Relaxed structures: W3MoS4Se2Te2

One point defect at a time was put into W3MoS4Se2Te2: S vacancy (site 4 of 4); Mo-on-Se antisite (site 2 of 2). The perfect cell has 36 atoms. Its lattice was held, and the atoms relaxed.

W3MoS4Se2Te2 (P3m1), relaxed in r2SCAN+rVV10:
{"group": "P3m1", "cell": {"a": 3.286, "c": 26.182}, "sites": [["Mo", "1c", "2/3", "1/3", 0.2557], ["S", "1a", 0, 0, 0.1976], ["S", "1a", 0, 0, 0.3138], ["S", "1a", 0, 0, 0.683], ["S", "1a", 0, 0, 0.7996], ["Se", "1c", "2/3", "1/3", 0.4343], ["Se", "1c", "2/3", "1/3", 0.5619], ["Te", "1c", "2/3", "1/3", 0.0721], ["Te", "1c", "2/3", "1/3", 0.9264], ["W", "1a", 0, 0, 0.4981], ["W", "1a", 0, 0, 0.9992], ["W", "1c", "2/3", "1/3", 0.7413]]}

A neutral S vacancy (site 4 of 4) in W3MoS4Se2Te2 (P3m1), 36-atom cell, relaxed in r2SCAN+rVV10:
{"group": "P31m", "cell": {"a": 5.691, "c": 26.182}, "sites": [["Mo", "3c", 0, 0.3333, 0.2554], ["S", "1a", 0, 0, 0.1973], ["S", "1a", 0, 0, 0.3135], ["S", "1a", 0, 0, 0.686], ["S", "2b", "1/3", "2/3", 0.1973], ["S", "2b", "1/3", "2/3", 0.3135], ["S", "2b", "1/3", "2/3", 0.6833], ["S", "2b", "1/3", "2/3", 0.8], ["Se", "3c", 0, 0.3331, 0.5622], ["Se", "3c", 0, 0.3334, 0.4345], ["Te", "3c", 0, 0.3328, 0.9256], ["Te", "3c", 0, 0.3335, 0.0714], ["W", "1a", 0, 0, 0.4983], ["W", "1a", 0, 0, 0.9986], ["W", "2b", "1/3", "2/3", 0.4984], ["W", "2b", "1/3", "2/3", 0.9984], ["W", "3c", 0, 0.3343, 0.742]]}

A neutral S vacancy (site 4 of 4) in W3MoS4Se2Te2 (P3m1), 36-atom cell, relaxed in rVV10:
{"group": "P31m", "cell": {"a": 5.779, "c": 26.227}, "sites": [["Mo", "3c", 0, 0.3333, 0.2556], ["S", "1a", 0, 0, 0.1969], ["S", "1a", 0, 0, 0.3143], ["S", "1a", 0, 0, 0.6854], ["S", "2b", "1/3", "2/3", 0.1969], ["S", "2b", "1/3", "2/3", 0.3143], ["S", "2b", "1/3", "2/3", 0.6825], ["S", "2b", "1/3", "2/3", 0.8006], ["Se", "3c", 0, 0.333, 0.5633], ["Se", "3c", 0, 0.3334, 0.4335], ["Te", "3c", 0, 0.3328, 0.9241], ["Te", "3c", 0, 0.3335, 0.0725], ["W", "1a", 0, 0, 0.4983], ["W", "1a", 0, 0, 0.9984], ["W", "2b", "1/3", "2/3", 0.4984], ["W", "2b", "1/3", "2/3", 0.9983], ["W", "3c", 0, 0.3347, 0.742]]}

A neutral Mo-on-Se antisite (site 2 of 2) in W3MoS4Se2Te2 (P3m1), 36-atom cell, spin-polarized, relaxed in r2SCAN+rVV10:
{"group": "P31m", "cell": {"a": 5.691, "c": 26.182}, "sites": [["Mo", "1a", 0, 0, 0.2566], ["Mo", "1a", 0, 0, 0.5752], ["Mo", "2b", "1/3", "2/3", 0.2566], ["S", "3c", 0, 0.6654, 0.7955], ["S", "3c", 0, 0.6663, 0.3147], ["S", "3c", 0, 0.6667, 0.1985], ["S", "3c", 0, 0.6697, 0.6794], ["Se", "1a", 0, 0, 0.4346], ["Se", "2b", "1/3", "2/3", 0.4392], ["Se", "2b", "1/3", "2/3", 0.5655], ["Te", "1a", 0, 0, 0.0705], ["Te", "1a", 0, 0, 0.9246], ["Te", "2b", "1/3", "2/3", 0.0704], ["Te", "2b", "1/3", "2/3", 0.9247], ["W", "1a", 0, 0, 0.738], ["W", "2b", "1/3", "2/3", 0.7372], ["W", "3c", 0, 0.6669, 0.9975], ["W", "3c", 0, 0.6859, 0.5017]]}

A neutral Mo-on-Se antisite (site 2 of 2) in W3MoS4Se2Te2 (P3m1), 36-atom cell, spin-polarized, relaxed in rVV10:
{"group": "P31m", "cell": {"a": 5.779, "c": 26.227}, "sites": [["Mo", "1a", 0, 0, 0.2566], ["Mo", "1a", 0, 0, 0.5741], ["Mo", "2b", "1/3", "2/3", 0.2565], ["S", "3c", 0, 0.6654, 0.7969], ["S", "3c", 0, 0.6663, 0.3152], ["S", "3c", 0, 0.6668, 0.1979], ["S", "3c", 0, 0.6696, 0.6795], ["Se", "1a", 0, 0, 0.4323], ["Se", "2b", "1/3", "2/3", 0.4373], ["Se", "2b", "1/3", "2/3", 0.5657], ["Te", "1a", 0, 0, 0.0721], ["Te", "1a", 0, 0, 0.9237], ["Te", "2b", "1/3", "2/3", 0.0721], ["Te", "2b", "1/3", "2/3", 0.9238], ["W", "1a", 0, 0, 0.7387], ["W", "2b", "1/3", "2/3", 0.7379], ["W", "3c", 0, 0.6668, 0.9979], ["W", "3c", 0, 0.687, 0.5009]]}
